Relaxed structures: BiSc2InN4

One point defect at a time was put into BiSc2InN4: N vacancy (next to 2 In and 4 Sc); Bi vacancy. The perfect cell has 32 atoms. Its lattice was held, and the atoms relaxed.

A neutral N vacancy (next to 2 In and 4 Sc) in BiSc2InN4 (P4/mmm), 32-atom cell, relaxed in PBEsol (Quantum ESPRESSO):
{"group": "I4/mmm", "cell": {"a": 9.369, "c": 9.46}, "sites": [["Bi", "8f", 0.25, 0.25, 0.25], ["In", "4d", 0, 0.5, 0.25], ["In", "4e", 0, 0, 0.2776], ["N", "2a", 0, 0, 0], ["N", "4c", 0, 0.5, 0], ["N", "8h", 0.2483, 0.2483, 0], ["N", "16n", 0, 0.2533, 0.2532], ["Sc", "8i", 0, 0.2393, 0], ["Sc", "8j", 0, 0.2715, 0.5]]}

A neutral Bi vacancy in BiSc2InN4 (P4/mmm), 32-atom cell, relaxed in PBEsol (Quantum ESPRESSO):
{"group": "I4/mmm", "cell": {"a": 9.369, "c": 9.46}, "sites": [["Bi", "2b", 0, 0, 0.5], ["Bi", "4c", 0, 0.5, 0], ["In", "8h", 0.2444, 0.2444, 0], ["N", "4d", 0, 0.5, 0.25], ["N", "4e", 0, 0, 0.2493], ["N", "8f", 0.25, 0.25, 0.25], ["N", "8i", 0, 0.2577, 0], ["N", "8j", 0, 0.2524, 0.5], ["Sc", "16n", 0, 0.2429, 0.2398]]}
